Monoclinic V2Pt5NiSi8 from first principles

This crystal was built from Hf2Pt5NiSi8 (Pm; itself made from PtSi by substitution) by replacing Hf by V.

How was it computed?
r2SCAN: meta-GGA DFT (VASP), gave the structure
PBEsol: plane-wave DFT (VASP), relaxed for itself
SevenNet-l3i5: machine-learned potential, relaxed for itself

Computing times, on virtual CPUs of a shared Intel Xeon server
Method | k-points | One run
r2SCAN (VASP) | 5×4×5 | 6.4 min on 16 CPUs
PBEsol (VASP) | 5×4×5 | 4 min on 16 CPUs
revTPSS (VASP) | 5×4×5 | 11 min on 12 CPUs
SevenNet-l3i5 | n/a | 1 s on 1 CPU
One run is the wall time to compute the 16-atom cell from scratch, at fixed geometry with those k-points, plus any analysis of its bands, orbitals and charges, which differs between methods.

r2SCAN tends to overstate a metal's moments. The spins were started parallel, and another order may lie lower.

Where are the atoms?
data_V2Pt5NiSi8
_symmetry_space_group_name_H-M 'Pm'
_symmetry_Int_Tables_number 6
_cell_length_a 5.483
_cell_length_b 6.882
_cell_length_c 6.159
_cell_angle_alpha 90
_cell_angle_beta 90.23
_cell_angle_gamma 90
loop_
_atom_site_label
_atom_site_fract_x
_atom_site_fract_y
_atom_site_fract_z
Si1 0.6715 0 0.9394
Si2 0.3247 0.247 0.07
Si3 0.1783 0 0.5612
Si4 0.8233 0.2408 0.418
Si5 0.6632 0.5 0.9349
Si6 0.1794 0.5 0.5819
Ni1 0.0036 0 0.2088
V1 0.5079 0 0.3027
V2 0.5059 0.5 0.3065
Pt1 0.4995 0.2506 0.6846
Pt2 0.9966 0.2412 0.8053
Pt3 0.0018 0.5 0.2087

What does the calculation predict?
Formation energy (eV/atom): r2SCAN gives −0.561, PBEsol gives −0.602, SevenNet-l3i5 gives −0.613
Spin moment per atom (μB): r2SCAN gives 0.23, PBEsol gives 0.06
Volume per atom (Å³): r2SCAN gives 14.52, PBEsol gives 14.20, SevenNet-l3i5 gives 14.42
Bulk modulus (GPa): SevenNet-l3i5 gives 179

It has no band gap in r2SCAN, and the states at the Fermi level are mainly V d and Pt d.

What is known of its stability?
At 0 K, SevenNet-l3i5 finds no imaginary vibration at the zone centre.